Relaxed structures: LaPdAg2In4

Films of LaPdAg2In4 with (10-10) faces were cut to different thicknesses. Each has the bulk's composition, and bare surfaces. Indices refer to the conventional cell of the ordered crystal (R-3m). The in-plane lattice was held at the bulk's, and all atoms relaxed.

The (10-10) surface of LaPdAg2In4 (R-3m), 4.0 Å film, relaxed in r2SCAN:
24
Lattice="4.6707 0 0 0 28.5889 0 0 0 15.6827" pbc="T T F"
In 2.335 20.599 6
In 2.335 25.025 6.22
In 2.335 13.181 6.33
Ag 2.335 3.449 6.385
Ag 2.335 17.598 6.378
In 2.335 6.261 6.603
In 0 15.504 6.837
In 0 2.011 7.36
Pd 2.335 22.69 7.586
Pd 0 4.765 7.841
Ag 0 12.398 7.805
La 0 19.059 7.841
La 2.335 28.111 7.813
La 2.335 10.007 7.869
Ag 0 25.721 7.878
Pd 2.335 15.428 8.096
In 0 7.519 8.322
In 0 22.615 8.846
In 2.335 3.269 9.08
Ag 2.335 6.08 9.298
Ag 2.335 20.52 9.305
In 2.335 24.937 9.352
In 2.335 13.094 9.463
In 2.335 17.52 9.683

The (10-10) surface of LaPdAg2In4 (R-3m), 4.0 Å film, relaxed in PBEsol:
24
Lattice="4.6466 0 0 0 27.874 0 0 0 15.6827" pbc="T T F"
In 2.323 20.052 5.999
In 2.323 24.468 6.214
In 2.323 12.836 6.321
Ag 2.323 3.347 6.388
Ag 2.323 17.146 6.4
In 2.323 6.129 6.611
In 0 15.126 6.869
In 0 1.936 7.289
Pd 2.323 22.145 7.556
Pd 0 4.646 7.841
La 2.323 9.743 7.831
Ag 0 12.097 7.813
La 0 18.583 7.841
Ag 0 25.068 7.87
La 2.323 27.422 7.851
Pd 2.323 15.02 8.126
In 0 7.355 8.393
In 0 22.039 8.814
In 2.323 3.163 9.071
Ag 2.323 5.944 9.294
Ag 2.323 20.02 9.283
In 2.323 24.329 9.362
In 2.323 12.697 9.469
In 2.323 17.114 9.684

The (10-10) surface of LaPdAg2In4 (R-3m), 5.4 Å film, relaxed in r2SCAN:
32
Lattice="4.6707 0 0 0 28.5889 0 0 0 17.0241" pbc="T T F"
In 2.335 27.767 5.937
In 2.335 13.192 6.813
In 2.335 5.43 6.919
La 2.335 9.597 6.916
Ag 2.335 2.585 7.098
In 2.335 22.07 7.124
In 0 23.984 7.074
Ag 2.335 16.915 7.151
In 0 1.182 7.296
In 0 7.202 7.337
In 0 15.22 7.278
Ag 0 26.903 7.262
Ag 0 11.669 7.7
La 0 19.501 7.658
Pd 2.335 25.431 7.722
Pd 0 4.259 7.846
Pd 2.335 14.801 9.178
Ag 2.335 7.391 9.324
Pd 0 22.217 9.302
La 2.335 28.147 9.366
In 2.335 3.839 9.746
In 2.335 11.857 9.687
In 2.335 17.877 9.728
Ag 2.335 20.746 9.763
Ag 0 2.144 9.873
Ag 0 16.475 9.926
In 0 25.578 9.9
In 2.335 23.664 9.95
La 0 9.463 10.108
In 0 13.629 10.105
In 0 5.867 10.211
In 0 19.881 11.087

The (10-10) surface of LaPdAg2In4 (R-3m), 5.4 Å film, relaxed in PBEsol:
32
Lattice="4.6466 0 0 0 27.874 0 0 0 17.0241" pbc="T T F"
In 2.323 27.167 5.962
In 2.323 5.312 6.824
Ag 2.323 2.516 6.931
La 2.323 9.395 6.946
In 2.323 12.943 6.881
In 2.323 21.48 7.144
In 0 23.373 7.089
Ag 2.323 16.484 7.177
Ag 0 26.255 7.242
In 0 1.196 7.258
In 0 7.055 7.348
In 0 14.907 7.413
Pd 0 4.114 7.713
Ag 0 11.44 7.748
La 0 18.974 7.705
Pd 2.323 24.824 7.707
Ag 2.323 7.142 9.276
Pd 2.323 14.469 9.311
Pd 0 21.633 9.317
La 2.323 27.483 9.319
In 2.323 3.676 9.612
In 2.323 11.527 9.676
Ag 0 2.099 9.847
In 2.323 17.387 9.766
Ag 2.323 20.201 9.782
In 2.323 23.084 9.935
In 0 24.976 9.88
In 0 5.639 10.143
La 0 9.187 10.078
Ag 0 16.066 10.093
In 0 13.271 10.2
In 0 19.29 11.062

The (10-10) surface of LaPdAg2In4 (R-3m), 6.7 Å film, relaxed in r2SCAN:
40
Lattice="4.6707 0 0 0 28.5889 0 0 0 18.3654" pbc="T T F"
In 2.335 22.058 5.719
In 2.335 27.417 5.912
Ag 2.335 2.173 6.601
In 2.335 5.061 6.552
Ag 2.335 15.101 6.622
Pd 2.335 24.861 6.554
In 0 23.615 6.699
In 0 0.728 6.944
La 0 20.068 7.346
In 2.335 12.198 7.358
La 2.335 8.624 7.626
Ag 0 26.43 7.644
Pd 0 3.376 7.793
In 2.335 17.64 7.996
In 0 6.162 8.24
In 0 15.538 8.23
Ag 0 10.653 8.471
Ag 2.335 22.29 8.512
La 2.335 0 9.183
In 2.335 3.476 9.211
Pd 2.335 14.294 9.183
In 2.335 25.113 9.154
Ag 2.335 6.299 9.853
Ag 0 17.936 9.894
In 0 13.051 10.136
In 0 22.427 10.125
In 2.335 10.948 10.369
Pd 0 25.213 10.573
Ag 0 2.159 10.721
La 2.335 19.965 10.739
La 0 8.521 11.02
In 2.335 16.391 11.008
In 0 27.861 11.422
In 0 4.974 11.666
Ag 2.335 13.488 11.743
Pd 2.335 3.728 11.811
In 2.335 23.527 11.813
Ag 2.335 26.416 11.765
In 2.335 1.172 12.453
In 2.335 6.531 12.646

The (10-10) surface of LaPdAg2In4 (R-3m), 6.7 Å film, relaxed in PBEsol:
40
Lattice="4.6466 0 0 0 27.874 0 0 0 18.3654" pbc="T T F"
In 2.323 21.394 5.72
In 2.323 26.713 5.977
Pd 2.323 24.146 6.507
In 2.323 4.963 6.602
Ag 2.323 14.746 6.612
Ag 2.323 2.12 6.653
In 0 22.919 6.86
In 0 0.695 6.982
In 2.323 11.913 7.307
La 0 19.476 7.413
La 2.323 8.442 7.596
Ag 0 25.731 7.65
Pd 0 3.289 7.865
In 2.323 17.181 8.094
In 0 15.12 8.169
In 0 6.069 8.267
Ag 0 10.448 8.395
Ag 2.323 21.663 8.506
In 2.323 24.474 9.1
La 2.323 0 9.183
Pd 2.323 13.937 9.183
In 2.323 3.4 9.266
Ag 2.323 6.211 9.859
Ag 0 17.426 9.97
In 0 21.805 10.099
In 0 12.754 10.197
In 2.323 10.693 10.272
Pd 0 24.585 10.501
Ag 0 2.143 10.716
La 2.323 19.432 10.77
La 0 8.398 10.952
In 2.323 15.961 11.059
In 0 27.179 11.383
In 0 4.955 11.505
Ag 2.323 25.754 11.712
Ag 2.323 13.128 11.754
In 2.323 22.911 11.764
Pd 2.323 3.728 11.858
In 2.323 1.161 12.389
In 2.323 6.48 12.645
